Relaxed structures: Fe3Ni2

Films of Fe3Ni2 with (100) faces were cut to different thicknesses. Each has the bulk's composition, and bare surfaces. Indices refer to the conventional cell of the ordered crystal (C2/m). On the cubic axes of the simpler crystal in which Fe and Ni aren't told apart, (100) is of the type {211}. The in-plane lattice was held at the bulk's, and all atoms relaxed.

The (100) surface of Fe3Ni2 (C2/m), 5.7 Å film, spin-polarized, relaxed in PBEsol (VASP):
5
Lattice="3.9776 0 0 0 2.4222 0 0 0 17.4699" pbc="T T F"
Ni 0 2.182 6.574
Fe 1.989 0.72 7.537
Fe 0 1.463 8.735
Fe 1.989 2.205 9.933
Ni 0 0.743 10.895

The (100) surface of Fe3Ni2 (C2/m), 11.3 Å film, spin-polarized, relaxed in PBEsol (VASP):
10
Lattice="3.9776 0 0 0 2.4222 0 0 0 23.1243" pbc="T T F"
Ni 0 2.419 6.669
Fe 1.989 1.036 7.53
Fe 0 1.604 8.83
Fe 1.989 0.153 9.825
Ni 0 0.436 11.112
Ni 1.989 1.529 12.012
Fe 0 1.812 13.299
Fe 1.989 0.362 14.295
Fe 0 0.929 15.594
Ni 1.989 1.969 16.455

The (100) surface of Fe3Ni2 (C2/m), 17.0 Å film, spin-polarized, relaxed in PBEsol (VASP):
15
Lattice="3.9776 0 0 0 2.4222 0 0 0 28.7787" pbc="T T F"
Ni 0 2.148 6.578
Fe 1.989 0.712 7.509
Fe 0 1.405 8.737
Fe 1.989 2.226 9.843
Ni 0 0.515 10.982
Ni 1.989 1.407 12.13
Fe 0 2.145 13.251
Fe 1.989 0.503 14.389
Fe 0 1.283 15.528
Ni 1.989 2.021 16.649
Ni 0 0.491 17.797
Fe 1.989 1.202 18.936
Fe 0 2.023 20.042
Fe 1.989 0.294 21.27
Ni 0 1.28 22.2
